Ni20Al3B6 (Fm-3m)

The starting structure is Materials Project mp-505472.

Method
VASP relaxed the atoms and the lattice in PBE, with PBE PAW potentials (B, Al, Ni_pv), a 520 eV cutoff, Gaussian smearing of 0.1 eV and 5×5×5 k-points along the computed cell's own vectors. The spins are collinear and spin–orbit coupling is left out, so no moment has an orbital part. An atom's moment is the part within a sphere round it, so the atoms' moments needn't add up to the cell's.

Computing times, on virtual CPUs of a shared Intel Xeon server
Method | k-points | Work | Runs | Total CPU time
PBE (VASP) | 5×5×5 | 1 cell of 29 atoms, relaxed | 2 | 69 min
A total includes any relaxation, mostly from another method's geometry, and further runs for band edges, spin states, other properties or references, whose cells and meshes can differ.

The PBE formation energy is against the pure elements, each relaxed by the same method, and has no fitted corrections. In a test on known compounds, such values lay typically 0.05 eV per atom from measured enthalpies, and over 0.18 in one case of ten. It doesn't show whether the crystal is stable against other compounds.

Results
Property | Method and value
Net spin moment of the 29-atom cell | PBE gives 0.00 μB
Formation energy | PBE gives −0.400 eV/atom
Volume | PBE gives 9.88 Å³ per atom

In PBE the state given has no atom with a moment of 0.1 μB or more, and no gap or one of under 0.1 eV. Its spins started with sizes of 1.5 μB on Ni. The crystal was relaxed from a start with parallel spins. No antiparallel start was tried, and one might keep its moments. The relaxation kept the symmetry of the atoms and their starting spins. Any distortions of under 0.02 Å were then averaged out.

Structure
The crystal is cubic, Fm-3m (No. 225), with a = 10.464 Å. These and the sites are of the conventional cell, and the computed one has 29 atoms.

Element | Site | Position | Spin moment in PBE (μB)
B | 24e | 0, 0, 0.2738 | 0.00
Al | 4a | 0, 0, 0 | 0.00
Al | 8c | 1/4, 1/4, 1/4 | 0.00
Ni | 48h | 0, 0.1691, 0.1691 | 0.00
Ni | 32f | 0.1175, 0.1175, 0.3825 | 0.00